Trigonal MnFe5Se6 from first principles

The starting structure is that of FeSe (P6_3/mmc), with 1/6 of the Fe replaced by Mn in one ordered arrangement.

Structure relaxed by LDA in our DFT code. Also run on that structure: r2SCAN (our DFT code) and the hybrid HSEsol (our DFT code). Relaxed separately: the machine-learned potential MACE-MPA-0.

Computing times, on virtual CPUs of a shared Intel Xeon (Granite Rapids) server
Method | k-points | One run
LDA (our DFT code) | 11×11×2 | 1.8 min on 6 CPUs
r2SCAN (our DFT code) | 11×11×2 | 8.5 min on 2 CPUs
HSEsol (our DFT code) | 6×6×1 | 3.7 min on 6 CPUs
MACE-MPA-0 | n/a | under 1 s on 1 CPU
One run is the wall time to compute the 12-atom cell from scratch, at fixed geometry with those k-points, plus any analysis of its bands, orbitals and charges, which differs between methods.

The density of states is a broadened average over interpolated bands, and can be 20% or more from the value at the Fermi level itself. The formation energy's elemental references include antiferromagnetic fcc Mn. Bulk MnFe5Se6 was computed with parallel spins. At its relaxed geometry under LDA, the lower of two antiparallel starts ends within 15 meV per magnetic atom, so the true order is left open.

The crystal is trigonal (P-3m1). Its primitive cell in extended XYZ format, in Å:
12
Lattice="1.742 3.0173 0 -3.4841 0 0 0 0 15.518" pbc="T T T"
Mn 0 0 0
Fe 0 0 12.82
Fe 0 0 2.698
Fe 0 0 5.208
Fe 0 0 7.759
Fe 0 0 10.31
Se 0 2.012 1.436
Se -1.742 1.006 14.082
Se 0 2.012 6.489
Se -1.742 1.006 3.957
Se 0 2.012 11.561
Se -1.742 1.006 9.029

At 0 K, MACE-MPA-0 finds no imaginary vibration in a supercell of 48 atoms.

Property | Method and value
Formation energy (eV/atom) | LDA gives −0.194, MACE-MPA-0 gives −0.122
Spin moment per atom (μB) | LDA gives 0.20, r2SCAN gives 0.79, HSEsol gives 0.42
Volume per atom (Å³) | LDA gives 13.59, MACE-MPA-0 gives 16.36
Bulk modulus (GPa) | MACE-MPA-0 gives 60
Density of states within 0.4 eV of E_F (states/eV per atom) | LDA gives 1.07, r2SCAN gives 0.68

It has no band gap in LDA, and the states at the Fermi level are mainly Fe d. LDA in the program GPAW has no result, as it didn't converge within the allowed steps.